Relaxed structures: HfTiS4

In HfTiS4, one Ti atom in 4 was replaced by V or In. All runs used one cell of 24 atoms, in which the atoms and the lattice relaxed.

V substituting for Ti in HfTiS4 (P3m1), 1 in 4, spin-polarized, relaxed in r2SCAN+D3(BJ) (VASP):
{"group": "P3m1", "cell": {"a": 7.036, "c": 11.67}, "sites": [["Hf", "1c", "2/3", "1/3", 0.1247], ["Hf", "3d", 0.1667, 0.3333, 0.1248], ["S", "1a", 0, 0, 0.2512], ["S", "1b", "1/3", "2/3", 0.509], ["S", "1b", "1/3", "2/3", 0.998], ["S", "1c", "2/3", "1/3", 0.7412], ["S", "3d", 0.0001, 0.5, 0.2512], ["S", "3d", 0.1658, 0.3315, 0.7404], ["S", "3d", 0.3263, 0.1631, 0.5101], ["S", "3d", 0.3333, 0.1666, 0.9981], ["Ti", "3d", 0.5031, 0.0061, 0.6209], ["V", "1a", 0, 0, 0.6395]]}

V substituting for Ti in HfTiS4 (P3m1), 1 in 4, spin-polarized, relaxed in rev-vdW-DF2 (VASP):
{"group": "P3m1", "cell": {"a": 7.015, "c": 11.637}, "sites": [["Hf", "1c", "2/3", "1/3", 0.1247], ["Hf", "3d", 0.1667, 0.3333, 0.1248], ["S", "1a", 0, 0, 0.2535], ["S", "1b", "1/3", "2/3", 0.5072], ["S", "1b", "1/3", "2/3", 0.9956], ["S", "1c", "2/3", "1/3", 0.7425], ["S", "3d", 0.0001, 0.5001, 0.2534], ["S", "3d", 0.1651, 0.3302, 0.7425], ["S", "3d", 0.3241, 0.1621, 0.5087], ["S", "3d", 0.3333, 0.1667, 0.9957], ["Ti", "3d", 0.5036, 0.0073, 0.6199], ["V", "1a", 0, 0, 0.6414]]}

In substituting for Ti in HfTiS4 (P3m1), 1 in 4, spin-polarized, relaxed in r2SCAN+D3(BJ) (VASP):
{"group": "P3m1", "cell": {"a": 7.139, "c": 11.598}, "sites": [["Hf", "1c", "2/3", "1/3", 0.125], ["Hf", "3d", 0.1667, 0.3334, 0.1256], ["In", "1a", 0, 0, 0.6205], ["S", "1a", 0, 0, 0.2512], ["S", "1b", "1/3", "2/3", 0.0005], ["S", "1b", "1/3", "2/3", 0.5082], ["S", "1c", "2/3", "1/3", 0.7426], ["S", "3d", 0.1757, 0.3513, 0.7441], ["S", "3d", 0.3331, 0.1665, 0.9999], ["S", "3d", 0.3556, 0.1778, 0.5044], ["S", "3d", 0.5001, 0.0002, 0.2505], ["Ti", "3d", 0.0008, 0.5004, 0.6261]]}

In substituting for Ti in HfTiS4 (P3m1), 1 in 4, spin-polarized, relaxed in rev-vdW-DF2 (VASP):
{"group": "P3m1", "cell": {"a": 7.13, "c": 11.563}, "sites": [["Hf", "1c", "2/3", "1/3", 0.1248], ["Hf", "3d", 0.1667, 0.3334, 0.1258], ["In", "1a", 0, 0, 0.6158], ["S", "1a", 0, 0, 0.2535], ["S", "1b", "1/3", "2/3", 0.5076], ["S", "1b", "1/3", "2/3", 0.9984], ["S", "1c", "2/3", "1/3", 0.7448], ["S", "3d", 0.1752, 0.3504, 0.7457], ["S", "3d", 0.3329, 0.1665, 0.9979], ["S", "3d", 0.3599, 0.18, 0.5022], ["S", "3d", 0.5002, 0.0004, 0.2526], ["Ti", "3d", 0.0017, 0.5009, 0.6277]]}
